Magnetic moments of YCrCo8Si4 (I4/mcm)

The starting structure is that of YCo9Si4 (I4/mcm), with the Co on one of its sites replaced by Cr.

Method
VASP relaxed the atoms and the lattice in PBE, with PBE PAW potentials (Si, Cr_pv, Co, Y_sv), a 520 eV cutoff, Gaussian smearing of 0.1 eV and 5×5×5 k-points along the computed cell's own vectors. The spins are collinear and spin–orbit coupling is left out, so no moment has an orbital part. An atom's moment is the part within a sphere round it, so the atoms' moments needn't add up to the cell's. In a test, such moments on V to Ni lay typically 0.2 to 0.4 μB from measured ordered moments. In a test, a search of spin orders like the one below ended with antiparallel spins for three in four known antiferromagnets, and with parallel ones for seven in eight ferromagnets.

Computing times, on virtual CPUs of a shared Intel Xeon server
Method | k-points | Work | Runs | Total CPU time
PBE (VASP) | 5×5×5 | 1 cell of 28 atoms, relaxed | 4 | 17 h
A total includes any relaxation, mostly from another method's geometry, and further runs for band edges, spin states, other properties or references, whose cells and meshes can differ.

The PBE formation energy is against the pure elements, each relaxed by the same method, and has no fitted corrections. In a test on known compounds, such values lay typically 0.05 eV per atom from measured enthalpies, and over 0.18 in one case of ten. It doesn't show whether the crystal is stable against other compounds.

Structure
The crystal is tetragonal (I4/mcm). Its 28-atom cell in fractional coordinates:
a, b, c = 7.947, 7.947, 7.947 Å; α, β, γ = 121.88°, 121.88°, 86.78°
Si 0.0499 0.5499 0.8499
Si 0.7001 0.2001 0.1501
Si 0.5499 0.7001 0.5
Si 0.2001 0.0499 0.5
Si 0.9501 0.4501 0.1501
Si 0.2999 0.7999 0.8499
Si 0.4501 0.2999 0.5
Si 0.7999 0.9501 0.5
Cr 0 0.5 0.5
Cr 0.5 0 0.5
Co 0.065 0.2029 0.2679
Co 0.935 0.7971 0.7321
Co 0.565 0.2971 0.8621
Co 0.435 0.7029 0.1379
Co 0.7971 0.065 0.8621
Co 0.2029 0.935 0.1379
Co 0.7029 0.565 0.2679
Co 0.2971 0.435 0.7321
Co 0.4467 0.9467 0.7528
Co 0.1939 0.6939 0.2472
Co 0.9467 0.1939 0.5
Co 0.6939 0.4467 0.5
Co 0.5533 0.0533 0.2472
Co 0.8061 0.3061 0.7528
Co 0.0533 0.8061 0.5
Co 0.3061 0.5533 0.5
Y 0.75 0.75 0
Y 0.25 0.25 0

Spin moments in μB, in the same order of atoms:
PBE: −0.02 −0.02 −0.02 −0.02 −0.02 −0.02 −0.02 −0.02 0.79 0.79 1.02 1.02 1.02 1.02 1.02 1.02 1.02 1.02 0.16 0.16 0.16 0.16 0.16 0.16 0.16 0.16 −0.06 −0.06

Results
Property | Method and value
Net spin moment of the 28-atom cell | PBE gives 10.48 μB
Formation energy | PBE gives −0.447 eV/atom
Volume | PBE gives 12.30 Å³ per atom

In PBE the state given has parallel spins, and no gap or one of under 0.1 eV. Its spins started with sizes of 3 μB on Cr and 2.5 μB on Co. The crystal was first relaxed from a start with parallel spins, and two other patterns of signs were then tried at that geometry. The first state is the one given. The nearest other had antiparallel spins that cancel, and lay 24 meV per atom of Co or Cr above it. An order that wasn't tried may lie lower. The relaxation kept the symmetry of the atoms and their starting spins. Any distortions of under 0.02 Å were then averaged out.